Bi4P3Cl3 (C2/m)

Bi4P3Cl3 was derived from Bi4P3Br3 (C2/m; itself made from Bi2Te3 by substitution) by replacing Br by Cl.

Structure relaxed by PBE+D3(BJ) in the program GPAW.

Computing times, on virtual CPUs of a shared server
Method | k-points | One run
PBE+D3(BJ) (GPAW) | 8×5×8 | 7.5 min on 8 CPUs
One run is the wall time to compute the 10-atom cell from scratch, at fixed geometry with those k-points, plus any analysis of its bands, orbitals and charges, which differs between methods.

An atom moved by 1.5 Å as the cell relaxed, so its bonds may not be those that it was built with. The cell's proportions changed by 73% as it relaxed. The density of states is a broadened average over interpolated bands, and can be 20% or more from the value at the Fermi level itself. The formation energy's elemental references include orthorhombic P.

Formation energy (eV/atom): PBE+D3(BJ) gives −0.269
Volume per atom (Å³): PBE+D3(BJ) gives 24.92
Density of states at E_F (states/eV per atom): PBE+D3(BJ) gives 0.30

It has no band gap in PBE+D3(BJ), and the states at the Fermi level are mainly Bi p and P p.

At 0 K, local-orbital PBE+D4 in the program CP2K finds no imaginary vibration at the zone centre.

The crystal is monoclinic (C2/m). Its primitive cell in extended XYZ format, in Å:
10
Lattice="0 3.5386 0 -2.5378 0 6.8596 11.1366 -1.7693 -2.3501" pbc="T T T"
P 6.043 0 -0.611
P 2.556 1.769 5.121
P -1.269 1.769 3.43
Cl 3.255 0 1.333
Cl 0 0 0
Cl 5.344 1.769 3.177
Bi 7.709 1.769 1.4
Bi -0.016 1.769 6.025
Bi 8.615 0 -1.515
Bi 0.889 0 3.11